Relaxed structures: Sc2FeAu

One point defect at a time was put into Sc2FeAu: Sc vacancy; Fe-on-Au antisite. The perfect cell has 32 atoms. Its lattice was held, and the atoms relaxed.

A neutral Sc vacancy in Sc2FeAu (P4/mmm), 32-atom cell, relaxed in r2SCAN:
{"group": "I4mm", "cell": {"a": 9.1, "c": 13.178}, "sites": [["Au", "8d", 0, 0.2427, 0.7498], ["Au", "8d", 0, 0.2484, 0.2501], ["Fe", "8d", 0, 0.2493, 0.5001], ["Fe", "8d", 0, 0.2618, 0.9975], ["Sc", "2a", 0, 0, 0.3873], ["Sc", "2a", 0, 0, 0.6107], ["Sc", "2a", 0, 0, 0.9137], ["Sc", "4b", 0, 0.5, 0.1115], ["Sc", "4b", 0, 0.5, 0.385], ["Sc", "8c", 0.2424, 0.2424, 0.1111], ["Sc", "8c", 0.2499, 0.2499, 0.8875]]}

A neutral Sc vacancy in Sc2FeAu (P4/mmm), 32-atom cell, relaxed in PBEsol:
{"group": "I4mm", "cell": {"a": 8.934, "c": 13.301}, "sites": [["Au", "8d", 0, 0.2429, 0.7493], ["Au", "8d", 0, 0.2455, 0.2501], ["Fe", "8d", 0, 0.2499, 0.5008], ["Fe", "8d", 0, 0.2628, 0.9969], ["Sc", "2a", 0, 0, 0.391], ["Sc", "2a", 0, 0, 0.6101], ["Sc", "2a", 0, 0, 0.9142], ["Sc", "4b", 0, 0.5, 0.1107], ["Sc", "4b", 0, 0.5, 0.3854], ["Sc", "8c", 0.241, 0.241, 0.1098], ["Sc", "8c", 0.2498, 0.2498, 0.3884]]}

A neutral Fe-on-Au antisite in Sc2FeAu (P4/mmm), 32-atom cell, spin-polarized, relaxed in r2SCAN (doubtful: the cells may be in different spin or electronic states, so their differences needn't come from the stated change):
{"group": "I4/mmm", "cell": {"a": 9.1, "c": 13.178}, "sites": [["Au", "2b", 0, 0, 0.5], ["Au", "4c", 0, 0.5, 0], ["Au", "8h", 0.2494, 0.2494, 0], ["Fe", "2a", 0, 0, 0], ["Fe", "4d", 0, 0.5, 0.25], ["Fe", "4e", 0, 0, 0.2337], ["Fe", "8f", 0.25, 0.25, 0.25], ["Sc", "16n", 0, 0.249, 0.3633], ["Sc", "16n", 0, 0.2502, 0.1313]]}

A neutral Fe-on-Au antisite in Sc2FeAu (P4/mmm), 32-atom cell, spin-polarized, relaxed in PBEsol:
{"group": "I4/mmm", "cell": {"a": 8.934, "c": 13.301}, "sites": [["Au", "2b", 0, 0, 0.5], ["Au", "4c", 0, 0.5, 0], ["Au", "8h", 0.2483, 0.2483, 0], ["Fe", "2a", 0, 0, 0], ["Fe", "4d", 0, 0.5, 0.25], ["Fe", "4e", 0, 0, 0.2486], ["Fe", "8f", 0.25, 0.25, 0.25], ["Sc", "16n", 0, 0.2442, 0.1351], ["Sc", "16n", 0, 0.2512, 0.3591]]}
